Computed properties of BaSrPb (F-43m)

BaSrPb was built from BaSrSi (F-43m) by replacing Si by Pb.

Method
Structure relaxed by r2SCAN in the program VASP. Relaxed separately: the hybrid HSE06 (VASP) and PBEsol (VASP).

Computing times, on virtual CPUs of a shared Intel Xeon server
Method | k-points | One run
r2SCAN (VASP) | 6×6×6 | not given
PBEsol (VASP) | 6×6×6 | not given
TASK (GPAW) | 6×6×6 | 65 s on 2 CPUs
MS-PBEl (VASP) | 6×6×6 | not given
LC-ωPBE (VASP) | 3×3×3 | not given
HSE06 (VASP) | 3×3×3 | not given
One run is the wall time to compute the 3-atom cell from scratch, at fixed geometry with those k-points, plus any analysis of its bands, orbitals and charges, which differs between methods. Semilocal runs correct the energies, forces and stresses of LC-ωPBE (VASP) and HSE06 (VASP) for a coarse k-mesh, and a single run's time leaves them out.

Spin-orbit coupling is left out of the properties listed below, though the crystal holds Pb. The thermal expansion is from quasi-harmonic theory to first order, for the perfect crystal. Against 74 measured crystals, r2SCAN's mean coefficient was typically 10% off, and one time in ten 30% or more. PBEsol's was no worse, at 9% and 21%. The phonons were computed in supercells, with k-meshes of their own. The learned potential's expansion is only a rough guide: typically 10% off PBEsol's, and at times a third or more. The HSE06 k-mesh is coarse, which can put its gap about 0.05 eV off.

Structure
The crystal is cubic, F-43m (No. 216), with a = 8.288 Å. Its sites are Pb 4c (1/4, 1/4, 1/4); Sr 4b (0, 0, 1/2); Ba 4a (0, 0, 0).

Properties
Property | r2SCAN | HSE06 | PBEsol
Band gap (eV) | 0.46 | 0.47 | 0.05
Formation energy (eV/atom) | −0.695 | −0.619 | −0.508
Volume per atom (Å³) | 47.45 | 47.64 | 45.76
Mean linear thermal expansion coefficient at 300 K (10⁻⁶/K) | 15.5 | n/a | 15.7

In r2SCAN the valence edge is mainly Pb p; the conduction edge is mainly Pb s and Sr s. LC-ωPBE typically makes a semiconductor's gap 4.5 eV too wide. The hybrid LC-ωPBE in the program VASP disagrees on the band gap, giving 4.24 eV. The machine-learned potential PET-OMAD-S disagrees on the mean linear thermal expansion coefficient at 300 K, giving 28.5 × 10⁻⁶/K.

Stability
At 0 K, r2SCAN finds no imaginary vibration at the zone centre.